Computed properties of Co3NiSi2 (Pm)

This crystal was modelled from Co3NiGe2 (Pm; itself made from Co2Ge by substitution) by replacing Ge by Si.

The geometry is from r2SCAN (VASP, 500 eV cutoff) under symmetry constraints. Single-point runs followed with SCAN (VASP). Values from PBEsol (VASP) and the machine-learned potential MACE-MPA-0 follow a separate relaxation.

Computing times, on virtual CPUs of a shared Intel Xeon server
Method | k-points | One run
r2SCAN (VASP) | 6×8×4 | not given
r2SCAN (GPAW) | 6×8×4 | 27 min on 8 CPUs
PBEsol (VASP) | 6×8×4 | not given
SCAN (VASP) | 6×8×4 | not given
MACE-MPA-0 | n/a | under 1 s on 1 CPU
One run is the wall time to compute the 12-atom cell from scratch, at fixed geometry with those k-points, plus any analysis of its bands, orbitals and charges, which differs between methods.

r2SCAN tends to overstate a metal's moments. The density of states is a broadened average over interpolated bands, and can be 20% or more from the value at the Fermi level itself. The spins were started parallel, and another order may lie lower.

The crystal is monoclinic (Pm). Its primitive cell in extended XYZ format, in Å:
12
Lattice="4.8518 0 -0.001 0 3.7031 0 -0.1254 0 7.0077" pbc="T T T"
Co 2.242 0 0.199
Co 4.528 0 6.782
Co 1.461 0 4.808
Co 3.999 0 2.213
Co 2.555 1.852 3.28
Co 0.829 1.852 1.302
Ni 3.15 1.852 5.698
Ni 0.133 1.852 3.735
Si 3.749 0 4.487
Si 0.875 1.852 6.039
Si 3.394 1.852 1.041
Si 1.442 0 2.457

Property | r2SCAN | PBEsol | MACE-MPA-0 | SCAN
Formation energy (eV/atom) | −0.395 | −0.560 | −0.484 | n/a
Spin moment per atom (μB) | 0.38 | 0.14 | n/a | 0.37
Volume per atom (Å³) | 10.49 | 10.35 | 10.66 | n/a
Bulk modulus (GPa) | n/a | n/a | 225 | n/a
Density of states within 0.4 eV of E_F (states/eV per atom) | 0.53 | 0.89 | n/a | 0.48

It has no band gap in r2SCAN, and the states at the Fermi level are mainly Co d.

At 0 K, MACE-MPA-0 finds no imaginary vibration in a supercell of 48 atoms.